Relaxed structures: H2CdO2

One point defect at a time was put into a sheet of H2CdO2: O vacancy; Cd vacancy. The perfect cell has 35 atoms. Its lattice was held, and the atoms relaxed.

A neutral O vacancy in a sheet of H2CdO2, 35-atom cell, relaxed in r2SCAN (VASP):
34
Lattice="-1.7599 9.1447 0 -7.0396 -6.0964 0 0 0 17.1658" pbc="T T F"
H -7.018 -2.095 6.487
H -3.535 -2.099 6.473
H -1.694 1.036 6.473
H -5.33 1.063 6.473
H -3.585 4.077 6.487
H -1.717 7.163 6.487
O -3.546 -2.067 7.436
O -1.716 1.011 7.436
O -5.297 1.056 7.436
O -7.028 -2.085 7.45
O -3.571 4.08 7.45
O -1.72 7.149 7.45
H -7.04 4.064 7.732
Cd -7.02 -0.03 8.543
Cd -3.52 0 8.496
Cd -1.796 3.046 8.543
Cd -3.504 6.128 8.543
Cd -5.28 -3.128 8.553
Cd -8.73 3.088 8.553
Cd -5.349 3.089 8.553
O -5.253 -1.067 9.613
O -1.729 -0.968 9.613
O -3.577 2.034 9.613
O -1.76 5.08 9.633
O -7.085 -4.042 9.699
O -7.036 1.981 9.699
O -5.238 5.109 9.699
H -5.247 -1.04 10.575
H -1.755 -0.975 10.575
H -3.557 2.016 10.575
H -1.76 5.08 10.595
H -7.103 -4.036 10.662
H -7.032 1.963 10.662
H -5.224 5.121 10.662

A neutral O vacancy in a sheet of H2CdO2, 35-atom cell, relaxed in PBEsol (VASP):
34
Lattice="-1.7583 9.1366 0 -7.0333 -6.091 0 0 0 17.1658" pbc="T T F"
H -7.013 -2.095 6.491
H -3.53 -2.088 6.479
H -1.702 1.033 6.479
H -5.319 1.055 6.479
H -3.583 4.076 6.491
H -1.712 7.156 6.491
O -7.021 -2.086 7.464
O -3.542 -2.064 7.452
O -1.716 1.01 7.452
O -5.291 1.054 7.452
O -3.571 4.077 7.464
O -1.717 7.145 7.464
H -7.033 4.061 7.763
Cd -7.013 -0.031 8.542
Cd -3.517 0 8.504
Cd -1.796 3.044 8.542
Cd -3.5 6.124 8.542
Cd -5.275 -3.127 8.55
Cd -8.721 3.086 8.55
Cd -5.346 3.087 8.55
O -5.249 -1.07 9.598
O -1.723 -0.965 9.598
O -3.577 2.036 9.598
O -1.758 5.076 9.616
O -7.081 -4.038 9.682
O -7.029 1.977 9.682
O -5.232 5.106 9.682
H -5.248 -1.048 10.571
H -1.744 -0.975 10.571
H -3.559 2.023 10.571
H -1.758 5.076 10.589
H -7.098 -4.035 10.656
H -7.023 1.962 10.656
H -5.221 5.119 10.656
